BeZnSi2As4 (I-42m)

BeZnSi2As4 was built from BeZnSn2As4 (I-42m) by replacing Sn by Si.

The geometry is from r2SCAN (VASP, 450 eV cutoff) under symmetry constraints. Single-point runs followed with the hybrid HSE06 (VASP). Values from PBEsol (VASP) and the machine-learned potential MACE-MPA-0 follow a separate relaxation.

Computing times, on virtual CPUs of a shared Intel Xeon server
Method | k-points | One run
r2SCAN (VASP) | 8×8×8 | 9.1 min on 2 CPUs
PBEsol (VASP) | 8×8×8 | 97 s on 1 CPU
HSE06 (VASP) | 8×8×8 | 31 min on 16 CPUs
MACE-MPA-0 | n/a | under 1 s on 1 CPU
One run is the wall time to compute the 8-atom cell from scratch, at fixed geometry with those k-points, plus any analysis of its bands, orbitals and charges, which differs between methods. HSE06 (VASP) takes its exact exchange from every second k-point along each axis.

Optical values are for the mean permittivity over polarisations, from direct transitions, broadened by 0.1 eV or more, and lack excitons, local fields and phonons. They have a k-mesh of their own (12×12×12), which can leave them a few per cent off. For HSE06 they come from the transitions of r2SCAN, all moved by the difference between the direct gaps, which can jump by a few tenths of an eV where that gap changes its k-point or its bands. The onset of absorption is not the band gap. In tests on known crystals, it was typically 23% too low in PBEsol and 8% too low in r2SCAN, but 9% too high with the hybrid HSE06. In tests on transparent crystals, the index at 589 nm was typically 11% too high in PBEsol and 6% too high in r2SCAN, and 3 or 4% off with the hybrid HSE06. In tests on known crystals, the index and extinction at 193 nm were typically 0.1 off, and at times 0.6. A method whose gap is too narrow can find absorption in a crystal that is really transparent at that wavelength.

{"space_group": "I-42m (No. 121)", "abc_angstrom": [5.423, 5.423, 10.933], "angles": [90, 90, 90], "sites": [["Be", "2a", 0, 0, 0], ["Zn", "2b", 0, 0, 0.5], ["As", "8i", 0.2635, 0.2635, 0.3794], ["Si", "4d", 0, 0.5, 0.25]]}

Be has 4 As at 2.24 Å; Zn has 4 As at 2.41 Å; Si has 4 As at 2.38 Å.

At 0 K, MACE-MPA-0 finds no imaginary vibration in a supercell of 64 atoms.

Property | r2SCAN | HSE06 | PBEsol | MACE-MPA-0
Band gap (eV) | 0.79 | 1.17 | 0.41 | n/a
Formation energy (eV/atom) | −0.263 | n/a | −0.160 | −0.190
Volume per atom (Å³) | 20.10 | n/a | 19.99 | 20.78
Onset of strong absorption (10 per μm), in eV | 2.33 | 2.65 | 1.91 | n/a
Reflectance at 589 nm (%) | 32.7 | 31.0 | 36.7 | n/a
Refractive index at 589 nm | 3.63 | 3.50 | 3.97 | n/a
Extinction coefficient at 193 nm | 2.77 | 2.94 | 2.69 | n/a
Bulk modulus (GPa) | n/a | n/a | n/a | 76

In r2SCAN the gap is indirect; the valence edge is mainly As p; the conduction edge is mainly Si s and As s.